Relaxed structures: In5PAs4

In In5PAs4, one As atom in 12 (site 1 of 4) was replaced by Ge, Se or Te. All runs used one cell of 30 atoms, in which the atoms and the lattice relaxed.

In5PAs4 (Cm), relaxed in PBEsol (VASP):
{"group": "Cm", "cell": {"a": 7.406, "b": 4.278, "c": 17.657, "beta": 98.05}, "sites": [["As", "2a", 0.0989, 0.5, 0.7964], ["As", "2a", 0.3012, 0.5, 0.403], ["As", "2a", 0.3999, 0, 0.2008], ["As", "2a", 0.4994, 0.5, 0.9985], ["In", "2a", 0.0484, 0.5, 0.6455], ["In", "2a", 0.1519, 0, 0.4548], ["In", "2a", 0.2506, 0.5, 0.2525], ["In", "2a", 0.3501, 0, 0.0502], ["In", "2a", 0.4495, 0.5, 0.8478], ["P", "2a", 0.2001, 0, 0.6006]]}

Ge substituting for As (site 1 of 4) in In5PAs4 (Cm), 1 in 12, relaxed in PBEsol (VASP):
30
Lattice="6.4252 -3.7096 -0.0362 6.4273 3.7133 -0.0181 -2.2158 1.2793 17.435" pbc="T T T"
Ge 0.011 -0.006 0.028
As 4.29 0 -0.017
As 8.572 -0.002 -0.035
In -0.034 0.019 2.632
In 4.262 0.016 2.624
In 8.545 0.014 2.606
As 2.12 -1.224 3.524
As 6.408 -1.224 3.519
As 4.266 2.486 3.537
In 2.11 -1.218 6.163
In 6.395 -1.211 6.152
In 4.248 2.49 6.17
P 4.258 -2.458 6.926
P 6.399 1.261 6.935
P 2.11 1.251 6.953
In 4.24 -2.448 9.478
In 2.098 1.261 9.505
In 6.385 1.266 9.487
As -0.039 0.023 10.401
As 4.247 0.02 10.375
As 8.533 0.025 10.357
In -0.062 0.036 13.042
In 4.235 0.015 13.013
In 8.532 0.038 12.995
As 2.09 -1.207 13.915
As 6.396 -1.2 13.889
As 4.24 2.484 13.907
In 6.317 -1.209 16.535
In 2.09 -1.206 16.566
In 4.208 2.557 16.553

Se substituting for As (site 1 of 4) in In5PAs4 (Cm), 1 in 12, relaxed in PBEsol (VASP):
30
Lattice="6.4783 -3.7402 0.0003 6.4758 3.7359 0.0002 -2.1587 1.2463 17.3384" pbc="T T T"
Se 0.003 -0.001 0.005
As 4.319 -0.001 0.045
As 8.636 -0.004 0.045
In 4.318 -0.001 2.693
In 8.635 -0.003 2.693
In 0.001 -0.001 2.762
As 2.168 -1.252 3.528
As 6.476 -1.238 3.528
As 4.308 2.487 3.528
In 6.478 -1.251 6.191
In 2.16 -1.247 6.192
In 4.32 2.492 6.191
P 4.32 -2.494 6.908
P 2.159 1.246 6.903
P 6.476 1.243 6.903
In 4.317 -2.493 9.466
In 2.158 1.246 9.459
In 6.476 1.244 9.459
As 0 0 10.33
As 4.316 0.002 10.332
As 8.632 -0.003 10.332
In 0.015 -0.009 12.961
In 4.319 0.014 12.962
In 8.623 -0.011 12.963
As 2.175 -1.256 13.812
As 6.462 -1.257 13.811
As 4.318 2.508 13.811
In 2.091 -1.207 16.423
In 6.553 -1.208 16.421
In 4.32 2.405 16.421

Te substituting for As (site 1 of 4) in In5PAs4 (Cm), 1 in 12, relaxed in PBEsol (VASP):
30
Lattice="6.5079 -3.7573 -0.0014 6.5088 3.7589 -0.0007 -2.1721 1.2541 17.388" pbc="T T T"
Te 0 0 0.012
As 8.677 0.002 0.049
As 4.337 0 0.05
In 4.339 0 2.717
In 8.678 0.001 2.716
In 0 0 2.912
As 2.194 -1.266 3.566
As 6.509 -1.224 3.565
As 4.315 2.491 3.566
In 2.177 -1.257 6.234
In 6.507 -1.24 6.233
In 4.328 2.5 6.233
P 4.344 -2.508 6.933
P 2.162 1.25 6.938
P 6.507 1.262 6.937
In 4.338 -2.505 9.492
In 2.165 1.253 9.5
In 6.506 1.257 9.499
As -0.005 0.003 10.345
As 4.337 -0.001 10.338
As 8.678 0.004 10.337
In 0.008 -0.004 12.973
In 4.338 0.011 12.968
In 8.668 -0.004 12.967
As 2.173 -1.255 13.81
As 6.504 -1.253 13.809
As 4.338 2.51 13.81
In 1.996 -1.152 16.413
In 6.675 -1.15 16.413
In 4.334 2.311 16.414
